Trigonal Ge2TiSnO6 from first principles

Ge2TiSnO6 was derived from Pb2ZrSnO6 (R3m; itself made from Pb2ZrTiO6 by substitution) by replacing Zr by Ti, then replacing Pb by Ge.

The geometry is from PBE (Quantum ESPRESSO, 80 Ry cutoff) under symmetry constraints. Single-point runs followed with the hybrid HSE06 (VASP) and r2SCAN (VASP). Values from the machine-learned potential MACE-MPA-0 follow a separate relaxation.

Computing times, on virtual CPUs of a shared server
Method | k-points | One run
PBE (Quantum ESPRESSO) | 6×6×6 | 2.8 min on 8 CPUs
r2SCAN (VASP) | 6×6×6 | not given
HSE06 (VASP) | 3×3×3 | not given
MACE-MPA-0 | n/a | under 1 s on 1 CPU
One run is the wall time to compute the 10-atom cell from scratch, at fixed geometry with those k-points, plus any analysis of its bands, orbitals and charges, which differs between methods.

The HSE06 k-mesh misses a band edge, which was reached by a step of 0.15 eV along the PBE bands.

Property | Method and value
Band gap (eV) | PBE gives 1.45, HSE06 gives 2.49, r2SCAN gives 1.68
Formation energy (eV/atom) | PBE gives −1.718, MACE-MPA-0 gives −1.906
Volume per atom (Å³) | PBE gives 13.34, MACE-MPA-0 gives 13.44
Bulk modulus (GPa) | MACE-MPA-0 gives 83

In PBE the gap is indirect; the valence edge is mainly O p and Ge s; the conduction edge is mainly Ti d.

At 0 K, MACE-MPA-0 finds it unstable, with imaginary vibration at the zone centre (down to 27i cm⁻¹).

The crystal is trigonal (R3m). Its primitive cell in extended XYZ format, in Å:
10
Lattice="2.826 1.6316 4.8211 -2.826 1.6316 4.8211 0 -3.2632 4.8211" pbc="T T T"
O 1.552 -0.896 8.295
O -1.34 0.774 5.8
O 0 1.792 8.295
O 0 -1.548 5.8
O -1.552 -0.896 8.295
O 1.34 0.774 5.8
Ti 0 0 0.184
Sn 0 0 7.375
Ge 0 0 11.777
Ge 0 0 4.442

Ti has 6 O at 1.89 to 2.12 Å; Sn has 6 O at 2.01 to 2.21 Å; Ge has 3 O at 1.99 to 2.06 Å.